Computed properties of Ti2Rh2Co3Ni (Fmmm)

This crystal was built from TiRhCo2 (P4/mmm) by replacing 25% of the Co by Ni in an ordered pattern.

The DFT code relaxed the cell in r2SCAN, with the DFT code's soft PAW datasets, plane waves to 500 eV, Gaussian smearing of 0.1 eV. A copy was also relaxed with the hybrid HISS, PBEsol and the machine-learned potential MACE-MPA-0.

Computing times, on virtual CPUs of a shared AMD EPYC server
Method | k-points | One run
r2SCAN | 10×10×10 | 2.2 min on 1 CPU
PBEsol | 10×10×10 | 82 s on 1 CPU
r2SCAN+rVV10 | 10×10×10 | 77 s on 1 CPU
HISS | 8×8×8 | 2 min on 8 CPUs
MACE-MPA-0 | n/a | under 1 s on 1 CPU
PBEsol+DMFT (w2dynamics) | 8×8×8 | not given
One run is the wall time to compute the 8-atom cell from scratch, at fixed geometry with those k-points, plus any analysis of its bands, orbitals and charges, which differs between methods. DMFT's k-points and times are for primitive cells, which can have fewer atoms, and one run covers its bands and all the iterations of its loop.

The properties listed below are for a state with no moment on Co or Ni. HISS tends to make a metal's bands too wide and its moments too large, so a GGA is often nearer to measurement. HISS is a doubly range-separated hybrid on PBE, with exact exchange only at middle range. The density of states is a broadened average over interpolated bands, and can be 20% or more from the value at the Fermi level itself.

The crystal is orthorhombic (Fmmm). Its primitive cell in POSCAR format:
Ti2Rh2Co3Ni
1.0
-3.6085 3.6575 0
-3.6085 -3.6575 0
3.6085 0 3.6814
Ti Ni Co Rh
2 1 3 2
Direct
0 0 0
0.5 0.5 0
0.5 0 0.5
0 0.5 0.5
0 0 0.5
0.5 0.5 0.5
0 0.5 0
0.5 0 0

At 0 K, r2SCAN finds no imaginary vibration at the zone centre. Its r2SCAN energy of mixing from TiRhCo2 and TiRhNi2 in the P4/mmm structure is +7 meV/atom.

Property | Method and value
Formation energy (eV/atom) | r2SCAN gives −0.334, PBEsol gives −0.432, MACE-MPA-0 gives −0.417
Volume per atom (Å³) | r2SCAN gives 12.15, HISS gives 11.91, PBEsol gives 11.98, MACE-MPA-0 gives 12.71
Bulk modulus (GPa) | PBEsol gives 242, MACE-MPA-0 gives 191
Density of states within 0.4 eV of E_F (states/eV per atom) | r2SCAN gives 1.01, HISS gives 0.32, PBEsol gives 1.19
Shear modulus (GPa) | PBEsol gives 128, MACE-MPA-0 gives 94
Debye temperature from elasticity (K) | PBEsol gives 537, MACE-MPA-0 gives 466

It has no band gap in r2SCAN. It has none in HISS either. Dynamical mean-field theory (PBEsol+DMFT in w2dynamics; U = 7.3 eV and J = 0.88 eV on Co d; U = 8.5 eV and J = 0.93 eV on Ni d; U = 4.5 eV and J = 0.67 eV on Rh d; U = 3.7 eV and J = 0.57 eV on Ti d) describes the paramagnet at 600 K. Such results depend on U and J. The paramagnet is a Fermi liquid. It has a mass enhancement of 1.6 and no large unscreened d moment.